Relaxed structures: LaH2

Films of LaH2 with (110) faces were cut to different thicknesses. Each has the bulk's composition, and bare surfaces. The in-plane lattice was held at the bulk's, and all atoms relaxed.

LaH2 (Fm-3m), relaxed in revPBE+D3(BJ) (CP2K):
{"group": "Fm-3m", "cell": {"a": 5.582}, "sites": [["H", "8c", 0.25, 0.25, 0.25], ["La", "4a", 0, 0, 0]]}

The (110) surface of LaH2 (Fm-3m), 4.0 Å film, relaxed in PBEsol (our DFT code):
6
Lattice="5.5952 0 0 0 3.9564 0 0 0 14.9782" pbc="T T F"
H 1.484 0 6.504
H 4.111 0 6.504
La 2.798 1.978 6.731
La 0 0 8.247
H 1.314 1.978 8.474
H 4.281 1.978 8.474

The (110) surface of LaH2 (Fm-3m), 4.0 Å film, relaxed in revPBE+D3(BJ) (CP2K):
6
Lattice="5.5817 0 0 0 3.9468 0 0 0 14.9782" pbc="T T F"
H 1.439 0 6.533
H 4.143 0 6.533
La 2.791 1.973 6.664
La 0 0 8.314
H 1.352 1.973 8.445
H 4.229 1.973 8.445

The (110) surface of LaH2 (Fm-3m), 5.9 Å film, relaxed in PBEsol (our DFT code):
9
Lattice="5.5952 0 0 0 3.9564 0 0 0 16.9564" pbc="T T F"
H 1.476 0 6.525
H 4.12 0 6.525
La 2.798 1.978 6.663
La 0 0 8.478
H 1.391 1.978 8.478
H 4.204 1.978 8.478
La 2.798 1.978 10.294
H 1.476 0 10.432
H 4.12 0 10.432

The (110) surface of LaH2 (Fm-3m), 5.9 Å film, relaxed in revPBE+D3(BJ) (CP2K):
9
Lattice="5.5817 0 0 0 3.9468 0 0 0 16.9564" pbc="T T F"
H 1.459 0 6.503
H 4.122 0 6.503
La 2.791 1.973 6.628
La 0 0 8.478
H 1.417 1.973 8.478
H 4.165 1.973 8.478
La 2.791 1.973 10.329
H 1.459 0 10.453
H 4.122 0 10.453

The (110) surface of LaH2 (Fm-3m), 7.9 Å film, relaxed in PBEsol (our DFT code):
12
Lattice="5.5952 0 0 0 3.9564 0 0 0 18.9347" pbc="T T F"
H 1.486 0 6.542
H 4.109 0 6.542
La 2.798 1.978 6.692
La 0 0 8.45
H 1.4 1.978 8.485
H 4.195 1.978 8.485
H 1.397 0 10.45
H 4.198 0 10.45
La 2.798 1.978 10.484
La 0 0 12.243
H 1.311 1.978 12.393
H 4.284 1.978 12.393

The (110) surface of LaH2 (Fm-3m), 7.9 Å film, relaxed in revPBE+D3(BJ) (CP2K):
12
Lattice="5.5817 0 0 0 3.9468 0 0 0 18.9347" pbc="T T F"
H 1.461 0 6.517
H 4.12 0 6.517
La 2.791 1.973 6.653
La 0 0 8.436
H 1.415 1.973 8.464
H 4.167 1.973 8.464
H 1.376 0 10.47
H 4.206 0 10.47
La 2.791 1.973 10.498
La 0 0 12.282
H 1.329 1.973 12.417
H 4.252 1.973 12.417

The (110) surface of LaH2 (Fm-3m), 9.9 Å film, relaxed in PBEsol (our DFT code):
15
Lattice="5.5952 0 0 0 3.9564 0 0 0 20.9129" pbc="T T F"
H 1.485 0 6.544
H 4.11 0 6.544
La 2.798 1.978 6.667
La 0 0 8.464
H 1.4 1.978 8.478
H 4.196 1.978 8.478
H 1.379 0 10.456
H 4.216 0 10.456
La 2.798 1.978 10.456
La 0 0 12.449
H 1.4 1.978 12.435
H 4.196 1.978 12.435
La 2.798 1.978 14.246
H 1.485 0 14.369
H 4.11 0 14.369

The (110) surface of LaH2 (Fm-3m), 9.9 Å film, relaxed in revPBE+D3(BJ) (CP2K):
15
Lattice="5.5817 0 0 0 3.9468 0 0 0 20.9129" pbc="T T F"
H 1.463 0 6.519
H 4.119 0 6.519
La 2.791 1.973 6.627
La 0 0 8.458
H 1.415 1.973 8.459
H 4.166 1.973 8.459
H 1.375 0 10.456
H 4.207 0 10.456
La 2.791 1.973 10.456
La 0 0 12.455
H 1.415 1.973 12.453
H 4.166 1.973 12.453
La 2.791 1.973 14.286
H 1.463 0 14.394
H 4.119 0 14.394
